Relaxed structures: In4P3As

In In4P3As, every In atom was replaced by Al or Ga. Each began in the structure of In4P3As, and the atoms and the lattice relaxed within its symmetry.

Ga4P3As (I-42m), relaxed in LDA (CP2K):
{"group": "I-42m", "cell": {"a": 5.456, "c": 10.91}, "sites": [["As", "2b", 0, 0, 0.5], ["Ga", "8i", 0.2437, 0.2437, 0.1272], ["P", "2a", 0, 0, 0], ["P", "4d", 0, 0.5, 0.25]]}
